Computed properties of W2HfSnS8 (Pmm2)

This crystal was modelled from WSnS4 (Pmma; itself made from WS2 by substitution) by replacing 50% of the Sn by Hf in an ordered pattern.

Method
GPAW relaxed the cell in PBE+D3(BJ), with GPAW's PBE PAW data sets, plane waves to 550 eV, Gaussian smearing of 0.1 eV, D3(BJ) dispersion. That geometry also served for r2SCAN (our DFT code). A copy was also relaxed with LDA (our DFT code).

Computing times, on virtual CPUs of a shared Intel Xeon (Granite Rapids) server
Method | k-points | One run
PBE+D3(BJ) (GPAW) | 3×10×5 | not given
LDA (our DFT code) | 3×10×5 | 68 s on 1 CPU
r2SCAN (our DFT code) | 3×10×5 | 2 min on 1 CPU
One run is the wall time to compute the 12-atom cell from scratch, at fixed geometry with those k-points, plus any analysis of its bands, orbitals and charges, which differs between methods.

The density of states is a broadened average over interpolated bands, and can be 20% or more from the value at the Fermi level itself. The formation energy's elemental references include the S8 molecule.

Structure
The crystal is orthorhombic (Pmm2). Its primitive cell in JSON:
{"lattice_angstrom": [[0.0, 11.9098, 0.0], [3.3114, 0.0, 0.0], [0.0, 0.0, -6.0111]], "species": ["S", "S", "S", "S", "S", "S", "S", "S", "Hf", "Sn", "W", "W"], "fractional": [[0.6187, 0.5, 0.3483], [0.1199, 0.0, 0.1944], [0.8813, 0.5, 0.3483], [0.3801, 0.0, 0.1944], [0.6218, 0.0, 0.8176], [0.1174, 0.5, 0.6361], [0.8782, 0.0, 0.8176], [0.3826, 0.5, 0.6361], [0.75, 0.0, 0.1696], [0.25, 0.0, 0.8377], [0.25, 0.5, 0.3357], [0.75, 0.5, 0.6641]]}

Properties
Property | Method and value
Formation energy (eV/atom) | PBE+D3(BJ) gives −0.760, LDA gives −0.790
Volume per atom (Å³) | PBE+D3(BJ) gives 19.76, LDA gives 19.11
Density of states within 0.4 eV of E_F (states/eV per atom) | PBE+D3(BJ) gives 0.42, r2SCAN gives 0.37, LDA gives 0.43

It has no band gap in PBE+D3(BJ), and the states at the Fermi level are mainly W d and S p.